CaLaCo4Ge4 (P4/mmm)

The starting structure is a calculated one, made by putting other elements into a structure from the Materials Project or the Crystallography Open Database and relaxing it with the learned potential PET-OMat.

Method
Our DFT code relaxed the cell in PBEsol, with our DFT code's soft PAW datasets, plane waves to 420 eV, Gaussian smearing of 0.1 eV. That geometry also served for TASK (VASP). A copy was also relaxed with the hybrid HSE06 (our DFT code) and the machine-learned potential PET-OMat-S.

Computing times, on virtual CPUs of a shared AMD EPYC server
Method | k-points | One run
PBEsol (our DFT code) | 9×9×3 | 31 s on 1 CPU
TASK (VASP) | 9×9×3 | not given
r2SCAN (our DFT code) | 9×9×3 | 29 s on 1 CPU
HSE06 (our DFT code) | 9×9×3 | 43 s on 8 CPUs
HSE03 (our DFT code) | 9×9×3 | 42 s on 8 CPUs
PET-OMat-S | n/a | under 1 s on 1 CPU
PBEsol+DMFT (w2dynamics) | 10×10×4 | not given
One run is the wall time to compute the 10-atom cell from scratch, at fixed geometry with those k-points, plus any analysis of its bands, orbitals and charges, which differs between methods. DMFT's k-points and times are for primitive cells, which can have fewer atoms, and one run covers its bands and all the iterations of its loop.

The properties listed below are for a state with no moment on Co. HSE06 tends to make a metal's bands too wide and its moments too large, so a GGA is often nearer to measurement. TASK is a meta-GGA for band gaps, whose exchange depends strongly on the kinetic energy density, with LDA correlation. The density of states is a broadened average over interpolated bands, and can be 20% or more from the value at the Fermi level itself.

Structure
The crystal is tetragonal (P4/mmm). Its primitive cell in extended XYZ format, in Å:
10
Lattice="3.9574 0 0 0 3.9574 0 0 0 10.2806" pbc="T T T"
Ca 0 0 0
Co 0 1.979 2.533
Co 0 1.979 7.748
Co 1.979 0 2.533
Co 1.979 0 7.748
Ge 0 0 3.723
Ge 0 0 6.558
Ge 1.979 1.979 1.315
Ge 1.979 1.979 8.966
La 1.979 1.979 5.14

Properties
Formation energy (eV/atom): PBEsol gives −0.569, HSE06 gives −0.330, PET-OMat-S gives −0.525
Volume per atom (Å³): PBEsol gives 16.10, HSE06 gives 16.33, PET-OMat-S gives 16.87
Bulk modulus (GPa): PBEsol gives 116, PET-OMat-S gives 98
Density of states at E_F (states/eV per atom): PBEsol gives 0.72, HSE06 gives 0.35, TASK gives 0.65
Shear modulus (GPa): PBEsol gives 66, PET-OMat-S gives 56
Debye temperature from elasticity (K): PBEsol gives 395, PET-OMat-S gives 366
Highest phonon at Γ (cm⁻¹): PBEsol gives 299, PET-OMat-S gives 283

It has no band gap in PBEsol. It has none in HSE06 or HSE03 either. Dynamical mean-field theory (PBEsol+DMFT in w2dynamics; U = 7.3 eV and J = 0.88 eV on Co d; no 4f states) describes the paramagnet at 600 K. Such results depend on U and J. The paramagnet is a Fermi liquid. It has a mass enhancement of 1.3 and no large unscreened d moment.

Stability
At 0 K, PBEsol finds no imaginary vibration at the zone centre.